Relaxed structures: In3As2Sb

In In3As2Sb, every In atom was replaced by Al or Ga. Each began in the structure of In3As2Sb, and the atoms and the lattice relaxed within its symmetry.

In3As2Sb (I-4m2), relaxed in PBE (Quantum ESPRESSO):
{"group": "I-4m2", "cell": {"a": 4.5, "c": 18.917}, "sites": [["As", "4e", 0, 0, 0.1706], ["In", "2c", 0, 0.5, 0.25], ["In", "4f", 0, 0.5, 0.591], ["Sb", "2b", 0, 0, 0.5]]}

In3As2Sb (I-4m2), relaxed in MS2 (GPAW):
{"group": "I-4m2", "cell": {"a": 4.417, "c": 18.594}, "sites": [["As", "4e", 0, 0, 0.1705], ["In", "2c", 0, 0.5, 0.25], ["In", "4f", 0, 0.5, 0.5908], ["Sb", "2b", 0, 0, 0.5]]}

Ga3As2Sb (I-4m2), relaxed in MS2 (GPAW):
{"group": "I-4m2", "cell": {"a": 4.134, "c": 17.397}, "sites": [["As", "4e", 0, 0, 0.1705], ["Ga", "2c", 0, 0.5, 0.25], ["Ga", "4f", 0, 0.5, 0.5909], ["Sb", "2b", 0, 0, 0.5]]}

Ga3As2Sb (I-4m2), held on the lattice of In3As2Sb, relaxed in r2SCAN (VASP):
{"group": "I-4m2", "cell": {"a": 4.439, "c": 18.699}, "sites": [["As", "4e", 0, 0, 0.1704], ["Ga", "2c", 0, 0.5, 0.25], ["Ga", "4f", 0, 0.5, 0.5904], ["Sb", "2b", 0, 0, 0.5]]}

Ga3As2Sb (I-4m2), held on the lattice of In3As2Sb, relaxed in PBE (Quantum ESPRESSO):
{"group": "I-4m2", "cell": {"a": 4.5, "c": 18.917}, "sites": [["As", "4e", 0, 0, 0.1702], ["Ga", "2c", 0, 0.5, 0.25], ["Ga", "4f", 0, 0.5, 0.5903], ["Sb", "2b", 0, 0, 0.5]]}

Ga3As2Sb (I-4m2), held on the lattice of In3As2Sb, relaxed in AM05 (VASP):
{"group": "I-4m2", "cell": {"a": 4.435, "c": 18.647}, "sites": [["As", "4e", 0, 0, 0.1703], ["Ga", "2c", 0, 0.5, 0.25], ["Ga", "4f", 0, 0.5, 0.5903], ["Sb", "2b", 0, 0, 0.5]]}

Ga3As2Sb (I-4m2), held on the lattice of In3As2Sb, relaxed in MS2 (GPAW):
{"group": "I-4m2", "cell": {"a": 4.417, "c": 18.594}, "sites": [["As", "4e", 0, 0, 0.1702], ["Ga", "2c", 0, 0.5, 0.25], ["Ga", "4f", 0, 0.5, 0.5902], ["Sb", "2b", 0, 0, 0.5]]}
